Relaxed structures: Ni2GeSi

Films of Ni2GeSi with (001) faces were cut to different thicknesses. Each has the bulk's composition, and bare surfaces. The in-plane lattice was held at the bulk's, and all atoms relaxed.

The (001) surface of Ni2GeSi (P21), 4.6 Å film, relaxed in LDA (VASP):
8
Lattice="4.4915 0 0 0 4.5461 0 0 0 16.7129" pbc="T T F"
Ge 1.819 1.658 6.771
Ni 2.716 3.966 7.111
Si 0.442 3.937 7.506
Ni 4.007 1.707 7.663
Ni 1.761 2.607 9.05
Si 2.687 0.377 9.207
Ni 0.47 0.348 9.601
Ge 4.064 2.656 9.942

The (001) surface of Ni2GeSi (P21), 9.1 Å film, relaxed in LDA (VASP):
16
Lattice="4.4915 0 0 0 4.5461 0 0 0 21.2772" pbc="T T F"
Ge 1.724 1 6.424
Ni 3.984 1.433 6.93
Si 0.454 3.476 7.243
Ni 2.746 3.745 7.966
Si 2.88 1.452 8.8
Ni 0.709 0.48 8.945
Ge 3.838 3.612 10.122
Ni 1.63 2.751 10.258
Ni 3.876 1.447 11.02
Ge 1.592 0.586 11.155
Ni 2.954 3.718 12.332
Si 0.634 2.745 12.477
Ni 0.501 0.453 13.312
Si 2.7 0.722 14.034
Ni 1.739 2.764 14.347
Ge 3.97 3.198 14.853

The (001) surface of Ni2GeSi (P21), 13.7 Å film, relaxed in LDA (VASP):
24
Lattice="4.4915 0 0 0 4.5461 0 0 0 25.8415" pbc="T T F"
Ge 1.697 1.013 6.417
Ni 3.95 1.434 6.931
Si 0.378 3.515 7.218
Ni 2.684 3.733 8.004
Si 2.84 1.435 8.797
Ni 0.645 0.499 8.963
Ge 3.864 3.532 10.109
Ni 1.649 2.714 10.296
Ge 1.618 0.479 11.096
Ni 3.904 1.422 11.192
Si 0.759 2.758 12.517
Ni 2.962 3.622 12.457
Si 3.005 1.324 13.324
Ni 0.716 0.46 13.385
Ni 1.658 2.66 14.649
Ge 3.864 3.603 14.746
Ni 3.895 1.367 15.546
Ge 1.619 0.55 15.733
Ni 2.891 3.582 16.878
Si 0.594 2.647 17.044
Ni 0.438 0.349 17.837
Si 2.624 0.567 18.624
Ni 1.704 2.647 18.91
Ge 3.942 3.069 19.425
